Relaxed structures: ZrTaSn2Se8

One point defect at a time was put into ZrTaSn2Se8: Se vacancy (next to 2 Sn and 1 Ta); Sn vacancy; Zr interstitial. The perfect cell has 36 atoms. Its lattice was held, and the atoms relaxed.

A neutral Se vacancy (next to 2 Sn and 1 Ta) in ZrTaSn2Se8 (P2/m), 36-atom cell, relaxed in r2SCAN+D3(BJ):
35
Lattice="-9.0878 0 0.2691 0.4986 0 -9.1349 0 -11.1603 0" pbc="T T T"
Ta -8.564 -7.469 -8.739
Ta -8.564 -3.691 -8.739
Se -6.853 -9.416 -8.522
Se -6.735 -5.58 -8.509
Se -6.853 -1.744 -8.522
Se -3.787 -7.545 -7.111
Se -3.787 -3.615 -7.111
Se -4.039 0 -7.067
Sn -1.97 -5.58 -6.858
Sn -1.929 -9.432 -6.579
Se 0.16 -7.407 -6.606
Se 0.16 -3.754 -6.606
Sn -1.929 -1.729 -6.579
Se -6.273 -9.262 -4.783
Se -6.273 -1.899 -4.783
Se -6.2 -5.58 -4.718
Zr -4.282 -7.438 -4.486
Zr -4.282 -3.722 -4.486
Zr -4.376 0 -4.518
Se -2.388 -5.58 -4.137
Se -2.523 -9.339 -3.889
Se -2.523 -1.821 -3.889
Se -8.727 0 -2.572
Se -8.577 -7.419 -2.263
Se -8.577 -3.741 -2.263
Sn -6.605 -9.196 -2.132
Sn -6.605 -1.964 -2.132
Sn -6.619 -5.58 -2.034
Se -4.702 -7.42 -1.729
Se -4.702 -3.74 -1.729
Se -4.893 0 -1.749
Ta -0.002 0 -0.504
Se -1.721 -5.58 -0.425
Se -1.728 -9.335 -0.331
Se -1.728 -1.825 -0.331

A neutral Se vacancy (next to 2 Sn and 1 Ta) in ZrTaSn2Se8 (P2/m), 36-atom cell, relaxed in rVV10:
35
Lattice="-9.1608 0 0.4427 0.675 0 -9.2032 0 -11.361 0" pbc="T T T"
Ta -8.441 -7.637 -8.597
Ta -8.441 -3.724 -8.597
Se -6.709 -9.588 -8.405
Se -6.6 -5.681 -8.362
Se -6.709 -1.773 -8.405
Se -3.79 -7.703 -7.115
Se -3.79 -3.658 -7.115
Se -3.976 0 -7.052
Sn -1.929 -5.681 -6.963
Sn -1.832 -9.569 -6.564
Se 0.336 -7.521 -6.62
Se 0.336 -3.84 -6.62
Sn -1.832 -1.792 -6.564
Se -6.239 -9.438 -4.76
Se -6.239 -1.924 -4.76
Se -6.176 -5.681 -4.633
Zr -4.309 0 -4.469
Zr -4.233 -7.56 -4.449
Zr -4.233 -3.802 -4.449
Se -2.317 -5.681 -4.133
Se -2.467 -9.492 -3.805
Se -2.467 -1.87 -3.805
Se -8.808 0 -2.429
Sn -6.594 -9.349 -2.058
Se -8.636 -7.548 -2.116
Se -8.636 -3.813 -2.116
Sn -6.594 -2.012 -2.058
Sn -6.607 -5.681 -1.87
Se -4.846 0 -1.659
Se -4.63 -7.555 -1.642
Se -4.63 -3.806 -1.642
Se -1.694 -5.681 -0.48
Ta 0.019 0 -0.499
Se -1.748 -9.513 -0.317
Se -1.748 -1.848 -0.317

A neutral Sn vacancy in ZrTaSn2Se8 (P2/m), 36-atom cell, relaxed in r2SCAN+D3(BJ) (doubtful: the cell, or its vacuum, may be too small for this result):
35
Lattice="-9.0878 0 0.2691 0.4986 0 -9.1349 0 -11.1603 0" pbc="T T T"
Ta -8.482 -7.363 -8.789
Ta -8.482 -0.077 -8.789
Ta -8.403 -3.72 -8.678
Se -6.702 -5.56 -8.357
Se -6.702 -1.88 -8.357
Se -6.693 -9.3 -7.96
Se -3.799 -7.415 -7.253
Se -3.799 -0.026 -7.253
Se -3.817 -3.72 -7.197
Sn -1.957 -9.3 -6.767
Sn -1.949 -5.593 -6.772
Sn -1.949 -1.847 -6.772
Se -0.034 -7.421 -6.456
Se -0.004 -3.72 -6.463
Se -0.034 -0.019 -6.456
Se -6.325 -9.3 -5.485
Se -6.313 -5.542 -4.876
Se -6.313 -1.899 -4.876
Zr -4.442 -7.425 -4.53
Zr -4.357 -3.72 -4.514
Zr -4.442 -0.016 -4.53
Se -2.549 -9.3 -4.129
Se -2.501 -5.607 -4.131
Se -2.501 -1.834 -4.131
Sn -6.596 -5.643 -2.208
Sn -6.596 -1.797 -2.208
Se -8.574 -3.72 -2.135
Se -8.478 -10.993 -2.002
Se -4.918 -10.979 -2.003
Se -8.478 -7.607 -2.002
Se -4.918 -7.622 -2.003
Se -4.75 -3.72 -1.82
Se -1.65 -9.3 -0.275
Se -1.681 -5.55 -0.301
Se -1.681 -1.89 -0.301

A neutral Sn vacancy in ZrTaSn2Se8 (P2/m), 36-atom cell, relaxed in rVV10 (doubtful: the cell, or its vacuum, may be too small for this result):
35
Lattice="-9.1608 0 0.4427 0.675 0 -9.2032 0 -11.361 0" pbc="T T T"
Ta -8.457 -7.479 -8.734
Ta -8.457 -0.095 -8.734
Se -6.689 -5.644 -8.213
Se -6.689 -1.93 -8.213
Se -6.635 -9.468 -7.958
Se -3.745 -7.517 -7.309
Se -3.745 -0.057 -7.309
Se -3.728 -3.787 -7.034
Sn -1.799 -9.468 -6.815
Sn -1.792 -5.669 -6.696
Sn -1.792 -1.905 -6.696
Se 0.156 -7.548 -6.504
Se 0.198 -3.787 -6.54
Se 0.156 -0.026 -6.504
Se -6.238 -9.468 -5.436
Zr -4.285 -7.53 -4.656
Se -6.174 -5.656 -4.707
Se -6.174 -1.918 -4.707
Zr -4.285 -0.044 -4.656
Se -2.371 -9.468 -4.194
Zr -4.297 -3.787 -4.241
Se -2.374 -5.752 -3.984
Se -2.374 -1.822 -3.984
Se -4.884 -10.697 -2.071
Se -4.884 -8.238 -2.071
Se -8.667 -3.787 -2.096
Se -8.591 -11.053 -1.861
Se -8.591 -7.882 -1.861
Sn -6.633 -5.765 -1.86
Sn -6.633 -1.809 -1.86
Se -4.552 -3.787 -1.612
Se -1.774 -9.468 -0.253
Se -1.8 -5.658 -0.329
Se -1.8 -1.916 -0.329
Ta -9.115 -3.787 0.395

A neutral Zr interstitial in ZrTaSn2Se8 (P2/m), 36-atom cell, relaxed in r2SCAN+D3(BJ):
{"group": "P2/m", "cell": {"a": 9.092, "b": 11.16, "c": 9.148, "beta": 94.82}, "sites": [["Se", "2m", 0.0304, 0, 0.7248], ["Se", "2m", 0.476, 0, 0.7921], ["Se", "2n", 0.1988, 0.5, 0.0495], ["Se", "2n", 0.2909, 0.5, 0.4538], ["Se", "4o", 0.0269, 0.335, 0.7204], ["Se", "4o", 0.1994, 0.1687, 0.0405], ["Se", "4o", 0.2874, 0.1655, 0.4541], ["Se", "4o", 0.4805, 0.3276, 0.7909], ["Sn", "2n", 0.2831, 0.5, 0.7729], ["Sn", "4o", 0.2604, 0.162, 0.7495], ["Ta", "1a", 0, 0, 0], ["Ta", "2i", 0, 0.3332, 0], ["Zr", "1f", 0, 0.5, 0.5], ["Zr", "1g", 0.5, 0, 0.5], ["Zr", "2l", 0.5, 0.3243, 0.5]]}

A neutral Zr interstitial in ZrTaSn2Se8 (P2/m), 36-atom cell, relaxed in rVV10:
{"group": "P2/m", "cell": {"a": 9.171, "b": 11.361, "c": 9.228, "beta": 96.96}, "sites": [["Se", "2m", 0.0253, 0, 0.7242], ["Se", "2m", 0.4864, 0, 0.7944], ["Se", "2n", 0.1992, 0.5, 0.0597], ["Se", "2n", 0.2902, 0.5, 0.4562], ["Se", "4o", 0.0256, 0.3354, 0.7195], ["Se", "4o", 0.2009, 0.1688, 0.0478], ["Se", "4o", 0.2856, 0.1651, 0.4493], ["Se", "4o", 0.4932, 0.3262, 0.7943], ["Sn", "2n", 0.2937, 0.5, 0.7832], ["Sn", "4o", 0.2647, 0.1621, 0.7507], ["Ta", "1a", 0, 0, 0], ["Ta", "2i", 0, 0.3321, 0], ["Zr", "1f", 0, 0.5, 0.5], ["Zr", "1g", 0.5, 0, 0.5], ["Zr", "2l", 0.5, 0.3232, 0.5]]}
